Crystal record: LiCo2F6 (P42nm)

The starting structure is that of LiMnVF6 (P42nm), with Mn replaced by Co, and V replaced by Co.

VASP relaxed the atoms and the lattice in PBE+U, with PBE PAW potentials (Li_sv, F, Co), a 520 eV cutoff, Gaussian smearing of 0.05 eV, U = 3.32 eV on Co d and 5×5×3 k-points along the computed cell's own vectors. r2SCAN was run once at that geometry, with no U, from the same starting spins. The spins are collinear and spin–orbit coupling is left out, so no moment has an orbital part. An atom's moment is the part within a sphere round it, so the atoms' moments needn't add up to the cell's. In a test, such moments on V to Ni lay typically 0.2 to 0.4 μB from measured ordered moments. In a test, a search of spin orders like the one below ended with antiparallel spins for three in four known antiferromagnets, and with parallel ones for seven in eight ferromagnets.

Computing times, on virtual CPUs of a shared server
Method | k-points | Work | Runs | Total CPU time
PBE+U (VASP) | 5×5×3 | 1 cell of 18 atoms, relaxed | 17 | 3.6 h
r2SCAN (VASP) | 5×5×3 | 1 cell of 18 atoms, fixed geometry | 1 | 43 min
A total includes any relaxation, mostly from another method's geometry, and further runs for band edges, spin states, other properties or references, whose cells and meshes can differ.

The PBE+U formation energy is against the pure elements, each relaxed by the same method but with no U on Co. It includes the fitted corrections of Wang et al. (2021) that the Materials Project uses: −0.462 eV for each F and −1.638 eV for each Co. In a test on known compounds, such values lay typically 0.05 eV per atom from measured enthalpies, and over 0.18 in one case of ten. It doesn't show whether the crystal is stable against other compounds.

The crystal is tetragonal (P42nm). Its 18-atom cell in extended XYZ format, in Å:
18
Lattice="4.6598 0 0 0 4.6598 0 0 0 9.3075" pbc="T T T"
Li 2.33 2.33 7.786
Li 0 0 3.132
F 0.911 3.749 4.715
F 3.749 0.911 4.715
F 3.24 3.24 0.061
F 1.419 1.419 0.061
F 0.903 3.757 7.686
F 3.757 0.903 7.686
F 3.233 3.233 3.032
F 1.427 1.427 3.032
F 3.67 0.99 1.53
F 0.99 3.67 1.53
F 1.34 1.34 6.184
F 3.32 3.32 6.184
Co 2.33 2.33 1.549
Co 0 0 6.203
Co 2.33 2.33 4.65
Co 0 0 9.304

Spin moments in μB, in the same order of atoms:
PBE+U: 0.00 0.00 0.06 0.06 0.06 0.06 0.07 0.07 0.07 0.07 0.11 0.11 0.11 0.11 3.25 3.25 −2.75 −2.75
r2SCAN: 0.00 0.00 0.02 0.02 0.02 0.02 0.04 0.04 0.04 0.04 0.08 0.08 0.08 0.08 3.14 3.14 −2.86 −2.86

Net spin moment of the 18-atom cell: PBE+U gives 2.00 μB, r2SCAN gives 1.12 μB
Formation energy: PBE+U gives −2.504 eV/atom
Volume: PBE+U gives 11.23 Å³ per atom

In PBE+U the state given has antiparallel spins that don't cancel, and a gap at the computed k-points. Its spins started with sizes of 4 μB on Co. The crystal was first relaxed from a start with parallel spins, and two other patterns of signs were then tried at that geometry. The lower lay 60 meV per atom of Co below the first state, so it was relaxed in its turn and is the one given. The first had parallel spins, with a net moment of 14.00 μB for this cell. An order that wasn't tried may lie lower. The relaxation kept the symmetry of the atoms and their starting spins. Any distortions of under 0.02 Å were then averaged out. r2SCAN reached another spin state than PBE+U did.